Zn8Al (I4/mmm)

Zn8Al was derived from Ag8Al (I4/mmm) by replacing Ag by Zn.

The DFT code relaxed the cell in r2SCAN, with the DFT code's soft PAW datasets, plane waves to 500 eV, Gaussian smearing of 0.1 eV. A copy was also relaxed with the hybrid HSE03, PBEsol and the machine-learned potential SevenNet-l3i5.

Computing times, on virtual CPUs of a shared AMD EPYC server
Method | k-points | One run
r2SCAN | 8×8×8 | 50 s on 1 CPU
PBEsol | 8×8×8 | 36 s on 1 CPU
r2SCAN+rVV10 | 8×8×8 | 25 s on 1 CPU
HSE03 | 8×8×8 | 47 s on 8 CPUs
SevenNet-l3i5 | n/a | under 1 s on 1 CPU
One run is the wall time to compute the 9-atom cell from scratch, at fixed geometry with those k-points, plus any analysis of its bands, orbitals and charges, which differs between methods.

HSE03 tends to make a metal's bands too wide and its moments too large, so a GGA is often nearer to measurement. HSE03 is the screened hybrid HSE with about the range that was first printed for it, which is shorter than HSE06's. The density of states is a broadened average over interpolated bands, and can be 20% or more from the value at the Fermi level itself.

Tetragonal, I4/mmm (No. 139), with a = 8.232 Å, c = 3.869 Å
Al 2a (0, 0, 0)
Zn 8h (0.332, 0.332, 0), 8i (0, 0.334, 0)

Property | r2SCAN | HSE03 | PBEsol | SevenNet-l3i5
Formation energy (eV/atom) | 0.041 | n/a | 0.029 | 0.003
Volume per atom (Å³) | 14.56 | 15.47 | 14.42 | 15.36
Bulk modulus (GPa) | n/a | n/a | 87 | n/a
Density of states at E_F (states/eV per atom) | 0.27 | 0.27 | 0.29 | n/a
Highest phonon at Γ (cm⁻¹) | 237 | n/a | 236 | 215

It has no band gap in r2SCAN, and the states at the Fermi level are mainly Zn p and Zn s. It has none in HSE03 either.

At 0 K, r2SCAN finds no imaginary vibration at the zone centre, though SevenNet-l3i5 finds almost no stiffness against one strain. In r2SCAN it is unstable against its elements.